Relaxed structures: NiCu2Li

In NiCu2Li, one Li atom in 8 was replaced by Mg or Ga. All runs used one cell of 32 atoms, in which the atoms and the lattice relaxed.

Mg substituting for Li in NiCu2Li (P4/mmm), 1 in 8, relaxed in LDA:
{"group": "I4/mmm", "cell": {"a": 7.009, "c": 13.922}, "sites": [["Cu", "16n", 0, 0.2485, 0.1258], ["Cu", "16n", 0, 0.2547, 0.3727], ["Li", "2a", 0, 0, 0], ["Li", "4c", 0, 0.5, 0], ["Li", "4d", 0, 0.5, 0.25], ["Li", "4e", 0, 0, 0.2508], ["Mg", "2b", 0, 0, 0.5], ["Ni", "8f", 0.25, 0.25, 0.25], ["Ni", "8h", 0.2465, 0.2465, 0]]}

Ga substituting for Li in NiCu2Li (P4/mmm), 1 in 8, relaxed in LDA:
{"group": "I4/mmm", "cell": {"a": 6.96, "c": 14.019}, "sites": [["Cu", "16n", 0, 0.2495, 0.1246], ["Cu", "16n", 0, 0.2515, 0.3724], ["Ga", "2b", 0, 0, 0.5], ["Li", "2a", 0, 0, 0], ["Li", "4c", 0, 0.5, 0], ["Li", "4d", 0, 0.5, 0.25], ["Li", "4e", 0, 0, 0.2481], ["Ni", "8f", 0.25, 0.25, 0.25], ["Ni", "8h", 0.2465, 0.2465, 0.5]]}
